Crystal record: Pb2CoVO6 (C2/m)

The starting structure is that of Pb2CoWO6 (C2/m), with W replaced by V.

Method
VASP relaxed the atoms and the lattice in PBE+U, with PBE PAW potentials (O, V_pv, Co, Pb_d), a 520 eV cutoff, Gaussian smearing of 0.05 eV, U = 3.25 eV on V d, U = 3.32 eV on Co d and 5×5×3 k-points along the computed cell's own vectors. r2SCAN was run once at that geometry, with no U, from the same starting spins. The spins are collinear and spin–orbit coupling is left out, so no moment has an orbital part. An atom's moment is the part within a sphere round it, so the atoms' moments needn't add up to the cell's. In a test, such moments on V to Ni lay typically 0.2 to 0.4 μB from measured ordered moments. In a test, a search of spin orders like the one below ended with antiparallel spins for three in four known antiferromagnets, and with parallel ones for seven in eight ferromagnets.

Computing times, on virtual CPUs of a shared Intel Xeon server
Method | k-points | Work | Runs | Total CPU time
PBE+U (VASP) | 5×5×3 | 1 cell of 20 atoms, relaxed | 20 | 6.2 h
r2SCAN (VASP) | 5×5×3 | 1 cell of 20 atoms, fixed geometry | 1 | 65 min
A total includes any relaxation, mostly from another method's geometry, and further runs for band edges, spin states, other properties or references, whose cells and meshes can differ.

A machine-learned potential finds that the relaxed structure, once disturbed, distorts and gains about 30 meV per atom or more. The PBE+U formation energy is against the pure elements, each relaxed by the same method but with no U on V or Co. It includes the fitted corrections of Wang et al. (2021) that the Materials Project uses: −0.687 eV for each O, −1.700 eV for each V and −1.638 eV for each Co. In a test on known compounds, such values lay typically 0.05 eV per atom from measured enthalpies, and over 0.18 in one case of ten. It doesn't show whether the crystal is stable against other compounds.

Structure
The crystal is monoclinic (C2/m). Its 20-atom cell in POSCAR format:
Pb2CoVO6
1.0
-4.7202 -2.8259 0.0928
-4.7202 2.8259 0.0928
-2.8311 0 -9.1202
O V Co Pb
12 2 2 4
Direct
0.8552 0.8552 0.8999
0.6448 0.6448 0.6001
0.643 0.1177 0.6467
0.3823 0.857 0.8533
0.857 0.3823 0.8533
0.1177 0.643 0.6467
0.3552 0.3552 0.3999
0.1448 0.1448 0.1001
0.143 0.6177 0.1467
0.8823 0.357 0.3533
0.357 0.8823 0.3533
0.6177 0.143 0.1467
0.75 0.75 0.75
0.25 0.25 0.25
0 0 0
0.5 0.5 0.5
0.3781 0.3781 0.8708
0.1219 0.1219 0.6292
0.8781 0.8781 0.3708
0.6219 0.6219 0.1292

Spin moments in μB, in the same order of atoms:
PBE+U: 0.18 −0.18 −0.05 0.05 0.05 −0.05 −0.18 0.18 0.05 −0.05 −0.05 0.05 0.00 0.00 3.00 −3.00 0.00 0.00 0.00 0.00
r2SCAN: 0.22 −0.22 −0.05 0.05 0.05 −0.05 −0.22 0.22 0.05 −0.05 −0.05 0.05 0.00 0.00 2.94 −2.94 0.00 0.00 0.00 0.00

Results
Net spin moment of the 20-atom cell: PBE+U gives 0.00 μB, r2SCAN gives 0.00 μB
Formation energy: PBE+U gives −1.683 eV/atom
Volume: PBE+U gives 12.24 Å³ per atom

In PBE+U the state given has antiparallel spins that cancel, and a gap at the computed k-points. Its spins started with sizes of 4 μB on Co. The cell was doubled to hold this order. The crystal was first relaxed from a start with parallel spins, and two other patterns of signs were then tried at that geometry. The lower lay 37 meV per atom of Co below the first state, so it was relaxed in its turn and is the one given. The first had parallel spins, with a net moment of 8.00 μB for this cell. An order that wasn't tried may lie lower. The same was done from low starting moments on Co, which ended 45 meV per atom higher, with no moment on Co. The relaxation kept the symmetry of the atoms and their starting spins. Any distortions of under 0.02 Å were then averaged out.